Relaxed structures: SiC

The amount of P in SiC was varied, by putting it in place of one Si atom in cells of 48, 32 and 16 atoms. In each cell the atoms and the lattice relaxed.

P substituting for Si in SiC (P63mc), 4.17% P, spin-polarized, relaxed in PBE:
{"group": "R3", "cell": {"a": 10.686, "c": 15.217}, "sites": [["C", "3a", 0, 0, 0.2084], ["C", "3a", 0, 0, 0.5457], ["C", "3a", 0, 0, 0.8756], ["C", "9b", 0.0001, 0.1612, 0.7072], ["C", "9b", 0.0001, 0.6662, 0.7083], ["C", "9b", 0.0002, 0.5, 0.5415], ["C", "9b", 0.0002, 0.5002, 0.8751], ["C", "9b", 0.0009, 0.1674, 0.3757], ["C", "9b", 0.1662, 0.4986, 0.7085], ["C", "9b", 0.1667, 0.8329, 0.5413], ["P", "3a", 0, 0, 0.6664], ["Si", "3a", 0, 0, 0.0005], ["Si", "3a", 0, 0, 0.3332], ["Si", "9b", 0, 0.1682, 0.5004], ["Si", "9b", 0.0002, 0.5015, 0.9995], ["Si", "9b", 0.0002, 0.166, 0.834], ["Si", "9b", 0.0004, 0.6667, 0.833], ["Si", "9b", 0.1655, 0.832, 0.6658], ["Si", "9b", 0.1659, 0.3333, 0.9998], ["Si", "9b", 0.1667, 0.4998, 0.8333]]}

P substituting for Si in SiC (P63mc), 6.25% P, relaxed in PBE:
32
Lattice="0 -5.347 -5.0644 0 5.3471 -5.0645 6.1763 0 -5.0645" pbc="T T T"
Si 4.647 -0.891 -12.653
C 4.635 -0.898 -10.758
C 3.084 1.782 -10.756
Si 3.086 -1.778 -10.126
Si 1.538 0.892 -10.135
Si 4.619 0.877 -10.138
C 4.677 -4.424 -8.209
C 0 -1.79 -8.242
C 3.077 -1.77 -8.227
C 1.499 0.923 -8.21
C 4.633 0.884 -8.241
C 3.099 3.577 -8.227
Si 3.081 -3.554 -7.589
Si 1.529 -0.891 -7.588
Si 4.619 -0.891 -7.588
P 0 1.779 -7.596
Si 3.095 1.793 -7.589
C 0 1.778 -5.757
C 0 -3.568 -5.703
C 1.541 -0.898 -5.693
C 4.631 -0.889 -5.693
C 3.092 1.782 -5.691
C 1.546 4.459 -5.693
Si 0 -1.791 -5.069
Si 3.09 -1.778 -5.061
Si 1.557 0.877 -5.074
Si 4.638 0.892 -5.07
Si 0 3.577 -5.074
C 1.544 0.884 -3.176
C 0 -1.832 -3.145
Si 1.558 -0.891 -2.524
Si 0 1.777 -2.54

P substituting for Si in SiC (P63mc), 12.5% P, relaxed in PBE:
16
Lattice="-1.5421 -2.6735 -5.0483 1.5443 2.6722 -5.0483 3.0875 -5.3464 -0.0014" pbc="T T T"
C 1.572 -4.446 -8.195
C -0.003 -1.78 -8.212
P 3.09 -3.566 -7.573
Si 1.533 -0.9 -7.562
C 1.547 -6.239 -5.674
C 0.002 -3.562 -5.674
C 3.09 -3.566 -5.74
C 1.543 -0.894 -5.674
Si 1.536 -4.458 -5.06
Si 3.086 -1.774 -5.06
Si 1.554 0.885 -5.056
Si 0.003 -1.784 -5.045
C 1.549 -4.484 -3.147
C -0.026 -1.767 -3.137
Si 3.099 -3.571 -2.51
Si 1.545 -0.877 -2.513
